Relaxed structures: PdTeSe

The crystal structure of PdTeSe was changed from P3m1 to P21/m or Pmn21. The composition was held, and the atoms and the lattice relaxed within each structure's symmetry.

PdTeSe (P3m1), relaxed in optB86b-vdW (VASP):
{"group": "P3m1", "cell": {"a": 3.929, "c": 4.955}, "sites": [["Pd", "1b", "1/3", "2/3", 0.9989], ["Se", "1a", 0, 0, 0.7425], ["Te", "1c", "2/3", "1/3", 0.2854]]}

PdTeSe (P3m1), relaxed in SCAN (VASP):
{"group": "P3m1", "cell": {"a": 3.902, "c": 4.961}, "sites": [["Pd", "1b", "1/3", "2/3", 0.0023], ["Se", "1a", 0, 0, 0.7442], ["Te", "1c", "2/3", "1/3", 0.2803]]}

PdTeSe (P3m1), relaxed in MS0 (VASP):
{"group": "P3m1", "cell": {"a": 3.903, "c": 4.935}, "sites": [["Pd", "1b", "1/3", "2/3", 0], ["Se", "1a", 0, 0, 0.7471], ["Te", "1c", "2/3", "1/3", 0.2797]]}

PdTeSe (P21/m), relaxed in r2SCAN (our DFT code):
{"group": "P2_1/m", "cell": {"a": 5.115, "b": 3.921, "c": 6.806, "beta": 93.03}, "sites": [["Pd", "2e", 0.004, 0.75, 0.2403], ["Se", "2e", 0.2571, 0.25, 0.0966], ["Te", "2e", 0.2654, 0.75, 0.6001]]}

PdTeSe (P21/m), relaxed in optB86b-vdW (VASP):
{"group": "P2_1/m", "cell": {"a": 4.993, "b": 3.945, "c": 6.779, "beta": 91.27}, "sites": [["Pd", "2e", 0.0087, 0.75, 0.2388], ["Se", "2e", 0.2681, 0.25, 0.0887], ["Te", "2e", 0.2692, 0.75, 0.596]]}

PdTeSe (P21/m), relaxed in SCAN (VASP):
{"group": "P2_1/m", "cell": {"a": 4.985, "b": 3.911, "c": 6.778, "beta": 92.74}, "sites": [["Pd", "2e", 0.0028, 0.75, 0.2424], ["Se", "2e", 0.2611, 0.25, 0.0976], ["Te", "2e", 0.2694, 0.75, 0.5997]]}

PdTeSe (Pmn21), relaxed in r2SCAN (our DFT code):
{"group": "Pmn2_1", "cell": {"a": 4.037, "b": 5.27, "c": 6.579}, "sites": [["Pd", "2a", 0, 0.2412, 0.0012], ["Se", "2a", 0, 0.0517, 0.6187], ["Te", "2a", 0, 0.4505, 0.3806]]}

PdTeSe (Pmn21), relaxed in optB86b-vdW (VASP):
{"group": "Pmn2_1", "cell": {"a": 4.037, "b": 5.279, "c": 6.521}, "sites": [["Pd", "2a", 0, 0.2369, 0.9996], ["Se", "2a", 0, 0.0452, 0.6237], ["Te", "2a", 0, 0.4554, 0.3773]]}

PdTeSe (Pmn21), relaxed in SCAN (VASP):
{"group": "Pmn2_1", "cell": {"a": 4.025, "b": 5.261, "c": 6.471}, "sites": [["Pd", "2a", 0, 0.2463, 0.0005], ["Se", "2a", 0, 0.0486, 0.6212], ["Te", "2a", 0, 0.4554, 0.3788]]}

PdTeSe (Pmn21), relaxed in MS0 (VASP):
{"group": "Pmn2_1", "cell": {"a": 4.02, "b": 5.238, "c": 6.46}, "sites": [["Pd", "2a", 0, 0.2435, 0], ["Se", "2a", 0, 0.0443, 0.6219], ["Te", "2a", 0, 0.4579, 0.3786]]}
